Relaxed structures: Ir3Cu4Al3

Films of Ir3Cu4Al3 with (100) faces were cut to different thicknesses. Each has the bulk's composition, and bare surfaces. Indices refer to the conventional cell of the ordered crystal (P2/m). The in-plane lattice was held at the bulk's, and all atoms relaxed.

Ir3Cu4Al3 (P2/m), relaxed in PBEsol:
{"group": "P2/m", "cell": {"a": 5.856, "b": 2.817, "c": 8.515, "beta": 106.68}, "sites": [["Al", "1f", 0, 0.5, 0.5], ["Al", "2n", 0.3664, 0.5, 0.1383], ["Cu", "2m", 0.1655, 0, 0.3133], ["Cu", "2n", 0.1986, 0.5, 0.8196], ["Ir", "1a", 0, 0, 0], ["Ir", "2m", 0.3782, 0, 0.6192]]}

The (100) surface of Ir3Cu4Al3 (P2/m), 5.6 Å film, relaxed in r2SCAN:
10
Lattice="2.8547 0 0 0 8.5863 0 0 0 17.283" pbc="T T F"
Al 1.427 2.237 6.67
Ir 0 6.485 6.74
Cu 0 4.101 7.455
Cu 1.427 8.398 7.55
Ir 0 1.704 8.641
Al 1.427 5.997 8.641
Cu 1.427 3.596 9.733
Cu 0 7.893 9.828
Ir 0 5.509 10.543
Al 1.427 1.17 10.613

The (100) surface of Ir3Cu4Al3 (P2/m), 5.6 Å film, relaxed in PBEsol:
10
Lattice="2.8167 0 0 0 8.5154 0 0 0 17.283" pbc="T T F"
Al 1.408 2.197 6.634
Ir 0 6.413 6.718
Cu 0 4.053 7.47
Cu 1.408 8.323 7.54
Ir 0 1.69 8.641
Al 1.408 5.948 8.641
Cu 1.408 3.572 9.743
Cu 0 7.842 9.813
Al 1.408 1.183 10.649
Ir 0 5.482 10.565

The (100) surface of Ir3Cu4Al3 (P2/m), 11.3 Å film, relaxed in r2SCAN:
20
Lattice="2.8547 0 0 0 8.5863 0 0 0 22.9149" pbc="T T F"
Al 1.427 2.343 6.67
Ir 0 6.565 6.991
Cu 1.427 8.55 7.429
Cu 0 4.138 7.522
Ir 0 1.734 8.668
Al 1.427 5.868 8.826
Cu 0 7.846 9.447
Cu 1.427 3.59 9.768
Al 1.427 1.131 10.675
Ir 0 5.606 10.9
Ir 0 8.092 12.015
Al 1.427 3.981 12.24
Cu 1.427 1.522 13.147
Cu 0 5.852 13.468
Al 1.427 7.831 14.089
Ir 0 3.378 14.247
Cu 0 0.974 15.393
Cu 1.427 5.148 15.486
Ir 0 7.133 15.923
Al 1.427 2.768 16.245

The (100) surface of Ir3Cu4Al3 (P2/m), 11.3 Å film, relaxed in PBEsol:
20
Lattice="2.8167 0 0 0 8.5154 0 0 0 22.9149" pbc="T T F"
Al 1.408 2.306 6.616
Ir 0 6.5 6.936
Cu 1.408 8.474 7.416
Cu 0 4.095 7.512
Ir 0 1.732 8.655
Al 1.408 5.837 8.801
Cu 0 7.804 9.45
Cu 1.408 3.578 9.758
Al 1.408 1.15 10.686
Ir 0 5.58 10.892
Ir 0 8.005 12.023
Al 1.408 3.919 12.229
Cu 1.408 1.491 13.157
Cu 0 5.781 13.465
Al 1.408 7.748 14.114
Ir 0 3.338 14.26
Cu 0 0.974 15.403
Cu 1.408 5.111 15.499
Ir 0 7.085 15.979
Al 1.408 2.763 16.299

The (100) surface of Ir3Cu4Al3 (P2/m), 16.9 Å film, relaxed in r2SCAN:
30
Lattice="2.8547 0 0 0 8.5863 0 0 0 28.5469" pbc="T T F"
Al 1.427 2.344 6.715
Ir 0 6.58 6.991
Cu 0 4.149 7.545
Cu 1.427 8.544 7.507
Ir 0 1.747 8.715
Al 1.427 5.904 8.824
Cu 0 7.873 9.553
Cu 1.427 3.614 9.784
Al 1.427 1.116 10.709
Ir 0 5.633 10.89
Al 1.427 3.995 12.245
Ir 0 8.111 12.161
Cu 1.427 1.548 13.135
Cu 0 5.845 13.423
Ir 0 3.408 14.273
Al 1.427 7.701 14.273
Cu 0 0.971 15.123
Cu 1.427 5.268 15.412
Al 1.427 2.821 16.302
Ir 0 7.291 16.386
Ir 0 1.183 17.657
Al 1.427 5.7 17.838
Cu 1.427 3.202 18.763
Cu 0 7.529 18.994
Al 1.427 0.912 19.722
Ir 0 5.069 19.831
Cu 0 2.666 21.002
Cu 1.427 6.858 21.04
Ir 0 0.235 21.556
Al 1.427 4.472 21.832

The (100) surface of Ir3Cu4Al3 (P2/m), 16.9 Å film, relaxed in PBEsol:
30
Lattice="2.8167 0 0 0 8.5154 0 0 0 28.5469" pbc="T T F"
Al 1.408 2.294 6.636
Ir 0 6.501 6.903
Cu 0 4.099 7.516
Cu 1.408 8.456 7.47
Ir 0 1.74 8.681
Al 1.408 5.875 8.774
Cu 0 7.832 9.534
Cu 1.408 3.602 9.75
Al 1.408 1.145 10.705
Ir 0 5.607 10.859
Ir 0 8.021 12.134
Al 1.408 3.934 12.214
Cu 1.408 1.517 13.138
Cu 0 5.779 13.394
Ir 0 3.38 14.273
Al 1.408 7.637 14.273
Cu 0 0.981 15.153
Cu 1.408 5.242 15.409
Al 1.408 2.825 16.333
Ir 0 7.253 16.413
Ir 0 1.153 17.688
Al 1.408 5.614 17.842
Cu 1.408 3.157 18.797
Cu 0 7.443 19.013
Al 1.408 0.884 19.773
Ir 0 5.02 19.866
Cu 0 2.66 21.031
Cu 1.408 6.819 21.076
Ir 0 0.258 21.644
Al 1.408 4.465 21.911

The (100) surface of Ir3Cu4Al3 (P2/m), 22.5 Å film, relaxed in r2SCAN:
40
Lattice="2.8547 0 0 0 8.5863 0 0 0 34.1789" pbc="T T F"
Al 1.427 2.248 6.722
Ir 0 6.477 7.017
Cu 1.427 8.451 7.498
Cu 0 4.047 7.56
Ir 0 1.646 8.723
Al 1.427 5.786 8.849
Cu 0 7.761 9.521
Cu 1.427 3.501 9.807
Al 1.427 1.019 10.725
Ir 0 5.515 10.917
Ir 0 7.994 12.106
Al 1.427 3.894 12.274
Cu 1.427 1.406 13.204
Cu 0 5.762 13.475
Al 1.427 7.693 14.206
Ir 0 3.266 14.276
Cu 0 0.863 15.38
Cu 1.427 5.078 15.424
Ir 0 7.046 16.196
Al 1.427 2.715 16.313
Al 1.427 5.804 17.866
Ir 0 1.474 17.982
Cu 1.427 3.442 18.754
Cu 0 7.657 18.799
Ir 0 5.254 19.903
Al 1.427 0.827 19.973
Cu 0 2.758 20.704
Cu 1.427 7.114 20.975
Al 1.427 4.626 21.905
Ir 0 0.526 22.073
Ir 0 3.004 23.262
Al 1.427 7.501 23.454
Cu 1.427 5.018 24.372
Cu 0 0.759 24.658
Al 1.427 2.733 25.33
Ir 0 6.874 25.456
Cu 0 4.472 26.619
Cu 1.427 0.068 26.681
Ir 0 2.043 27.162
Al 1.427 6.272 27.457

The (100) surface of Ir3Cu4Al3 (P2/m), 22.5 Å film, relaxed in PBEsol:
40
Lattice="2.8167 0 0 0 8.5154 0 0 0 34.1789" pbc="T T F"
Al 1.408 2.307 6.653
Ir 0 6.513 6.914
Cu 0 4.11 7.529
Cu 1.408 8.469 7.48
Ir 0 1.751 8.696
Al 1.408 5.884 8.784
Cu 0 7.84 9.54
Cu 1.408 3.612 9.764
Al 1.408 1.162 10.723
Ir 0 5.613 10.87
Ir 0 8.029 12.131
Al 1.408 3.939 12.228
Cu 1.408 1.515 13.171
Cu 0 5.793 13.406
Ir 0 3.387 14.284
Al 1.408 7.67 14.271
Cu 0 1 15.223
Cu 1.408 5.248 15.416
Al 1.408 2.817 16.337
Ir 0 7.261 16.392
Ir 0 1.188 17.787
Al 1.408 5.632 17.842
Cu 1.408 3.201 18.763
Cu 0 7.449 18.956
Al 1.408 0.779 19.908
Ir 0 5.062 19.895
Cu 0 2.656 20.773
Cu 1.408 6.935 21.008
Ir 0 0.421 22.048
Al 1.408 4.51 21.951
Ir 0 2.837 23.309
Al 1.408 7.287 23.456
Cu 1.408 4.837 24.415
Cu 0 0.609 24.639
Al 1.408 2.565 25.395
Ir 0 6.699 25.483
Cu 0 4.339 26.65
Cu 1.408 8.496 26.699
Ir 0 1.937 27.265
Al 1.408 6.142 27.526
